Relaxed structures: NaBr

In NaBr, one Br atom in 16 was replaced by Se or Te. All runs used one cell of 32 atoms, in which the atoms and the lattice relaxed.

Se substituting for Br in NaBr (Fm-3m), 1 in 16, spin-polarized, relaxed in PBE (GPAW):
{"group": "Im-3m", "cell": {"a": 12.082}, "sites": [["Br", "6b", 0, 0, 0.5], ["Br", "24h", 0, 0.2504, 0.2504], ["Na", "8c", 0.25, 0.25, 0.25], ["Na", "12d", 0, 0.25, 0.5], ["Na", "12e", 0, 0, 0.2513], ["Se", "2a", 0, 0, 0]]}

Te substituting for Br in NaBr (Fm-3m), 1 in 16, spin-polarized, relaxed in PBE (GPAW):
{"group": "Im-3m", "cell": {"a": 12.151}, "sites": [["Br", "6b", 0, 0, 0.5], ["Br", "24h", 0, 0.2516, 0.2516], ["Na", "8c", 0.25, 0.25, 0.25], ["Na", "12d", 0, 0.25, 0.5], ["Na", "12e", 0, 0, 0.2594], ["Te", "2a", 0, 0, 0]]}
